Trigonal Ru2CoCu from first principles

This crystal was built from Ru2NiCu (R-3m; itself made from Ni by substitution) by replacing Ni by Co.

The geometry is from PBEsol (Quantum ESPRESSO, 45 Ry cutoff) under symmetry constraints. Single-point runs followed with SCAN (VASP) and LDA (VASP). Values from the machine-learned potential PET-OMat-S follow a separate relaxation.

Computing times, on virtual CPUs of a shared server
Method | k-points | One run
PBEsol (Quantum ESPRESSO) | 16×16×16 | 3.3 min on 16 CPUs
LDA (VASP) | 16×16×16 | not given
SCAN (VASP) | 16×16×16 | not given
PET-OMat-S | n/a | under 1 s on 1 CPU
One run is the wall time to compute the 4-atom cell from scratch, at fixed geometry with those k-points, plus any analysis of its bands, orbitals and charges, which differs between methods.

The density of states is a broadened average over interpolated bands, and can be 20% or more from the value at the Fermi level itself. The Fermi velocity is from interpolated bands, which at times puts it 10 to 20% too low. The spins were started parallel, and another order may lie lower.

The crystal is trigonal (R-3m). Its primitive cell in POSCAR format:
Ru2CoCu
1.0
-1.2968 2.2461 0
1.2968 2.2461 0
1.2968 -0.7487 -8.3896
Co Cu Ru
1 1 2
Direct
0 0.5 0.5
0 0 0
0.5061 0.247 0.2591
0.4939 0.753 0.7409

Property | PBEsol | PET-OMat-S | SCAN | LDA
Formation energy (eV/atom) | 0.233 | 0.228 | n/a | n/a
Spin moment per atom (μB) | 0.23 | n/a | 0.49 | 0.13
Volume per atom (Å³) | 12.22 | 12.74 | n/a | n/a
Bulk modulus (GPa) | n/a | 206 | n/a | n/a
Density of states at E_F (states/eV per atom) | 1.09 | n/a | 0.96 | 1.06
Mean Fermi velocity (10⁵ m/s) | 3.7 | n/a | 4.1 | 3.8

It has no band gap in PBEsol, and the states at the Fermi level are mainly Ru d and Co d. In VASP, PBEsol gives a spin moment per atom of 0.17 μB.

At 0 K, PET-OMat-S finds no imaginary vibration in a supercell of 64 atoms. In PBEsol it is unstable against its elements.